Tetragonal Y8CuAu5Zn2 from first principles

Y8CuAu5Zn2 was modelled from Y4Au3Zn (P4/mmm) by replacing 16.7% of the Au by Cu in an ordered pattern.

Method
Structure relaxed by r2SCAN in our DFT code. Also run on that structure: the hybrid HSE06 (our DFT code). Relaxed separately: PBEsol (our DFT code) and the machine-learned potential MACE-MPA-0.

Computing times, on virtual CPUs of a shared AMD EPYC server
Method | k-points | One run
r2SCAN (our DFT code) | 7×7×7 | 86 s on 2 CPUs
r2SCAN (VASP) | 7×7×7 | not given
PBEsol (our DFT code) | 7×7×7 | 2 min on 1 CPU
HISS (our DFT code) | 7×7×7 | 58 s on 16 CPUs
HSE06 (our DFT code) | 7×7×7 | 56 s on 16 CPUs
MACE-MPA-0 | n/a | under 1 s on 1 CPU
One run is the wall time to compute the 16-atom cell from scratch, at fixed geometry with those k-points, plus any analysis of its bands, orbitals and charges, which differs between methods.

HSE06 tends to make a metal's bands too wide and its moments too large, so a GGA is often nearer to measurement. The density of states is a broadened average over interpolated bands, and can be 20% or more from the value at the Fermi level itself.

Properties
Property | Method and value
Formation energy (eV/atom) | r2SCAN gives −0.723, PBEsol gives −0.666, MACE-MPA-0 gives −0.666
Volume per atom (Å³) | r2SCAN gives 22.66, PBEsol gives 21.96, MACE-MPA-0 gives 23.15
Bulk modulus (GPa) | PBEsol gives 85, MACE-MPA-0 gives 74
Density of states within 0.4 eV of E_F (states/eV per atom) | r2SCAN gives 0.59, HSE06 gives 0.49, PBEsol gives 0.70
Shear modulus (GPa) | PBEsol gives 37, MACE-MPA-0 gives 33
Debye temperature from elasticity (K) | PBEsol gives 241, MACE-MPA-0 gives 231

It has no band gap in r2SCAN. It has none in HISS or HSE06 either.

Stability
At 0 K, PBEsol finds no imaginary vibration at the zone centre.

Structure
Tetragonal, I4/mmm (No. 139), with a = 5.057 Å, c = 28.351 Å
Zn 4e (0, 0, 1/4)
Y 8g (0, 1/2, 0.0615), 8g (0, 1/2, 0.1876)
Cu 2a (0, 0, 0)
Au 2b (0, 0, 1/2), 4e (0, 0, 0.1240), 4e (0, 0, 0.3721)